Relaxed structures: Si

Films of Si with (111) faces were cut to different thicknesses. Hydrogen caps every broken bond. The in-plane lattice was held at the bulk's, and all atoms relaxed.

The (111) surface of Si (Fd-3m), 9.4 Å film, hydrogen-capped, relaxed in PBEsol (VASP):
8
Lattice="3.8436 0 0 -1.9218 3.3287 0 0 0 23.0007" pbc="T T F"
H 0 2.219 6.491
Si 0 2.219 7.999
Si 0 0 8.759
Si 0 0 11.108
Si 1.922 1.11 11.893
Si 1.922 1.11 14.242
Si 0 2.219 15.002
H 0 2.219 16.51

The (111) surface of Si (Fd-3m), 12.6 Å film, hydrogen-capped, relaxed in PBEsol (VASP):
10
Lattice="3.8436 0 0 -1.9218 3.3287 0 0 0 26.1387" pbc="T T F"
H 0 2.219 6.491
Si 0 2.219 7.999
Si 0 0 8.759
Si 0 0 11.109
Si 1.922 1.11 11.893
Si 1.922 1.11 14.245
Si 0 2.219 15.03
Si 0 2.219 17.38
Si 0 0 18.139
H 0 0 19.648

The (111) surface of Si (Fd-3m), 15.7 Å film, hydrogen-capped, relaxed in PBEsol (VASP):
12
Lattice="3.8436 0 0 -1.9218 3.3287 0 0 0 29.2768" pbc="T T F"
H 0 2.219 6.491
Si 0 2.219 8
Si 0 0 8.759
Si 0 0 11.11
Si 1.922 1.11 11.894
Si 1.922 1.11 14.247
Si 0 2.219 15.03
Si 0 2.219 17.383
Si 0 0 18.167
Si 0 0 20.517
Si 1.922 1.11 21.277
H 1.922 1.11 22.785

The (111) surface of Si (Fd-3m), 18.8 Å film, hydrogen-capped, relaxed in PBEsol (VASP):
14
Lattice="3.8436 0 0 -1.9218 3.3287 0 0 0 32.4149" pbc="T T F"
H 0 2.219 6.492
Si 0 2.219 8
Si 0 0 8.76
Si 0 0 11.11
Si 1.922 1.11 11.895
Si 1.922 1.11 14.247
Si 0 2.219 15.031
Si 0 2.219 17.384
Si 0 0 18.168
Si 0 0 20.52
Si 1.922 1.11 21.305
Si 1.922 1.11 23.655
Si 0 2.219 24.414
H 0 2.219 25.923
